Computed properties of In2Ga2Al2Sb5As (Pm)

In2Ga2Al2Sb5As was modelled from InGaAlAs3 (Pm; itself made from InAs by substitution) by replacing 83.3% of the As by Sb in an ordered pattern.

VASP relaxed the cell in r2SCAN, with PBE PAW potentials (Al, Ga_d, As, In_d, Sb), a 450 eV cutoff, Gaussian smearing of 0.02 eV. A copy was also relaxed with PBEsol (VASP) and the machine-learned potential PET-OMat-S+D3(BJ).

Computing times, on virtual CPUs of a shared server
Method | k-points | One run
r2SCAN (VASP) | 4×6×3 | 2.6 min on 4 CPUs
PBEsol (VASP) | 4×6×3 | 4.8 min on 1 CPU
PET-OMat-S+D3(BJ) | n/a | under 1 s on 1 CPU
One run is the wall time to compute the 12-atom cell from scratch, at fixed geometry with those k-points, plus any analysis of its bands, orbitals and charges, which differs between methods.

data_In2Ga2Al2Sb5As
_symmetry_space_group_name_H-M 'Pm'
_symmetry_Int_Tables_number 6
_cell_length_a 7.621
_cell_length_b 4.395
_cell_length_c 10.747
_cell_angle_alpha 90
_cell_angle_beta 90.03
_cell_angle_gamma 90
loop_
_atom_site_label
_atom_site_fract_x
_atom_site_fract_y
_atom_site_fract_z
Al1 0.6665 0 0.082
Al2 0.0046 0 0.76
Ga1 0.1676 0.5 0.0972
Ga2 0.3196 0 0.4018
Sb1 0.0057 0 0.0106
Sb2 0.4949 0.5 0.0072
Sb3 0.6552 0 0.3287
Sb4 0.8478 0.5 0.6765
As1 0.1782 0.5 0.3274
Sb5 0.3156 0 0.6497
In1 0.8498 0.5 0.414
In2 0.4946 0.5 0.745

Band gap (eV): r2SCAN gives 0.11, PBEsol gives 0.00
Formation energy (eV/atom): r2SCAN gives −0.248, PBEsol gives −0.105, PET-OMat-S+D3(BJ) gives −0.067
Volume per atom (Å³): r2SCAN gives 30.00, PBEsol gives 29.70, PET-OMat-S+D3(BJ) gives 29.82
Bulk modulus (GPa): PET-OMat-S+D3(BJ) gives 49

The r2SCAN gap is so narrow that the bands may be crossed or inverted.

At 0 K, PET-OMat-S+D3(BJ) finds no imaginary vibration in a supercell of 24 atoms. Its r2SCAN energy of mixing from InGaAlAs3 and InGaAlSb3 in the Pm structure is +22 meV/atom.